Computed properties of PdAu5Cu4 (Cmmm)

This crystal was modelled from Au3Cu2 (I4/mmm) by replacing 16.7% of the Au by Pd in an ordered pattern.

How was it computed?
The geometry is from r2SCAN (500 eV cutoff) under symmetry constraints. Values from the hybrid HSE06 and PBEsol follow a separate relaxation.

Computing times, on virtual CPUs of a shared AMD EPYC server
Method | k-points | One run
r2SCAN | 8×8×8 | 3.1 min on 1 CPU
PBEsol | 8×8×8 | 2 min on 1 CPU
r2SCAN+D3(BJ) | 8×8×8 | 1.8 min on 1 CPU
HSE06 | 8×8×8 | 73 s on 16 CPUs
One run is the wall time to compute the 10-atom cell from scratch, at fixed geometry with those k-points, plus any analysis of its bands, orbitals and charges, which differs between methods.

HSE06 tends to make a metal's bands too wide and its moments too large, so a GGA is often nearer to measurement. The density of states is a broadened average over interpolated bands, and can be 20% or more from the value at the Fermi level itself.

Where are the atoms?
data_PdAu5Cu4
_symmetry_space_group_name_H-M 'Cmmm'
_symmetry_Int_Tables_number 65
_cell_length_a 4.009
_cell_length_b 18.534
_cell_length_c 4.003
_cell_angle_alpha 90
_cell_angle_beta 90
_cell_angle_gamma 90
loop_
_atom_site_label
_atom_site_fract_x
_atom_site_fract_y
_atom_site_fract_z
Cu1 0 0.4061 0
Cu2 0 0.0939 0.5
Pd1 0 0 0
Au1 0 0.5 0.5
Au2 0 0.1895 0
Au3 0 0.3093 0.5

What does the calculation predict?
Formation energy (eV/atom): r2SCAN gives −0.089, HSE06 gives −0.123, PBEsol gives −0.082
Volume per atom (Å³): r2SCAN gives 14.87, HSE06 gives 15.08, PBEsol gives 14.51
Bulk modulus (GPa): r2SCAN gives 159, PBEsol gives 175
Density of states within 0.4 eV of E_F (states/eV per atom): r2SCAN gives 0.26, HSE06 gives 0.21, PBEsol gives 0.28

It has no band gap in r2SCAN. It has none in HSE06 either.

What is known of its stability?
At 0 K, PBEsol finds no imaginary vibration at the zone centre. Its r2SCAN energy of mixing from Au3Cu2 and Pd3Cu2 in the I4/mmm structure is −29 meV/atom.